Relaxed structures: Si3N4

Biaxial strain was applied to Si3N4 in the (11-20) plane. Positive strain is tensile. The atoms and the rest of the lattice relaxed, so that the only stress is the imposed one.

Si3N4 (P63/m), relaxed in PBE+D3(BJ) (SIESTA):
{"group": "P6_3/m", "cell": {"a": 7.644, "c": 2.917}, "sites": [["N", "2d", "1/3", "2/3", 0.75], ["N", "6h", 0.029, 0.3301, 0.25], ["Si", "6h", 0.1733, 0.4063, 0.75]]}

Si3N4 (P63/m), +0.75% biaxial strain in the (11-20) plane, relaxed in PBEsol (VASP):
{"group": "P2_1/m", "cell": {"a": 7.585, "b": 2.933, "c": 7.659, "beta": 119.67}, "sites": [["N", "2e", 0.0298, 0.75, 0.7005], ["N", "2e", 0.3014, 0.75, 0.3326], ["N", "2e", 0.3283, 0.25, 0.0305], ["N", "2e", 0.3338, 0.25, 0.6679], ["Si", "2e", 0.1736, 0.25, 0.7693], ["Si", "2e", 0.2338, 0.25, 0.4088], ["Si", "2e", 0.4051, 0.75, 0.174]]}

Si3N4 (P63/m), +0.75% biaxial strain in the (11-20) plane, relaxed in PBE+D3(BJ) (SIESTA):
{"group": "P2_1/m", "cell": {"a": 7.604, "b": 2.939, "c": 7.677, "beta": 119.68}, "sites": [["N", "2e", 0.0291, 0.75, 0.6996], ["N", "2e", 0.3023, 0.75, 0.3329], ["N", "2e", 0.3282, 0.25, 0.0298], ["N", "2e", 0.3339, 0.25, 0.668], ["Si", "2e", 0.1729, 0.25, 0.7686], ["Si", "2e", 0.2344, 0.25, 0.4088], ["Si", "2e", 0.4049, 0.75, 0.1733]]}

Si3N4 (P63/m), +1.5% biaxial strain in the (11-20) plane, relaxed in PBEsol (VASP):
{"group": "P2_1/m", "cell": {"a": 7.542, "b": 2.955, "c": 7.692, "beta": 119.35}, "sites": [["N", "2e", 0.03, 0.75, 0.7016], ["N", "2e", 0.3024, 0.75, 0.3352], ["N", "2e", 0.3267, 0.25, 0.0315], ["N", "2e", 0.3342, 0.25, 0.6691], ["Si", "2e", 0.1733, 0.25, 0.7711], ["Si", "2e", 0.235, 0.25, 0.4111], ["Si", "2e", 0.4038, 0.75, 0.1741]]}

Si3N4 (P63/m), +1.5% biaxial strain in the (11-20) plane, relaxed in PBE+D3(BJ) (SIESTA):
{"group": "P2_1/m", "cell": {"a": 7.563, "b": 2.961, "c": 7.71, "beta": 119.36}, "sites": [["N", "2e", 0.0292, 0.75, 0.7006], ["N", "2e", 0.3034, 0.75, 0.3354], ["N", "2e", 0.3265, 0.25, 0.0308], ["N", "2e", 0.3343, 0.25, 0.6692], ["Si", "2e", 0.1726, 0.25, 0.7703], ["Si", "2e", 0.2357, 0.25, 0.4111], ["Si", "2e", 0.4037, 0.75, 0.1734]]}

Si3N4 (P63/m), +2.25% biaxial strain in the (11-20) plane, relaxed in PBEsol (VASP):
{"group": "P2_1/m", "cell": {"a": 7.5, "b": 2.977, "c": 7.724, "beta": 119.02}, "sites": [["N", "2e", 0.0301, 0.75, 0.7028], ["N", "2e", 0.3034, 0.75, 0.3377], ["N", "2e", 0.3252, 0.25, 0.0325], ["N", "2e", 0.3345, 0.25, 0.6702], ["Si", "2e", 0.173, 0.25, 0.7729], ["Si", "2e", 0.2361, 0.25, 0.4132], ["Si", "2e", 0.4026, 0.75, 0.1744]]}

Si3N4 (P63/m), +2.25% biaxial strain in the (11-20) plane, relaxed in PBE+D3(BJ) (SIESTA):
{"group": "P2_1/m", "cell": {"a": 7.522, "b": 2.983, "c": 7.743, "beta": 119.04}, "sites": [["N", "2e", 0.0293, 0.75, 0.7017], ["N", "2e", 0.3043, 0.75, 0.3379], ["N", "2e", 0.3249, 0.25, 0.0317], ["N", "2e", 0.3347, 0.25, 0.6704], ["Si", "2e", 0.1722, 0.25, 0.772], ["Si", "2e", 0.2369, 0.25, 0.4133], ["Si", "2e", 0.4024, 0.75, 0.1736]]}

Si3N4 (P63/m), +2.25% biaxial strain in the (11-20) plane, other dimensions held, relaxed in PBEsol (VASP):
{"group": "P2_1/m", "cell": {"a": 7.627, "b": 2.977, "c": 7.756, "beta": 119.45}, "sites": [["N", "2e", 0.0338, 0.75, 0.3344], ["N", "2e", 0.2951, 0.75, 0.9673], ["N", "2e", 0.3291, 0.25, 0.2975], ["N", "2e", 0.3344, 0.25, 0.6685], ["Si", "2e", 0.1772, 0.25, 0.4099], ["Si", "2e", 0.2285, 0.25, 0.8243], ["Si", "2e", 0.403, 0.75, 0.2279]]}

Si3N4 (P63/m), +2.25% biaxial strain in the (11-20) plane, other dimensions held, relaxed in PBE+D3(BJ) (SIESTA):
{"group": "P2_1/m", "cell": {"a": 7.644, "b": 2.983, "c": 7.774, "beta": 119.45}, "sites": [["N", "2e", 0.033, 0.75, 0.3347], ["N", "2e", 0.2958, 0.75, 0.9682], ["N", "2e", 0.3293, 0.25, 0.2986], ["N", "2e", 0.3345, 0.25, 0.6687], ["Si", "2e", 0.1765, 0.25, 0.4101], ["Si", "2e", 0.2293, 0.25, 0.8253], ["Si", "2e", 0.403, 0.75, 0.2288]]}
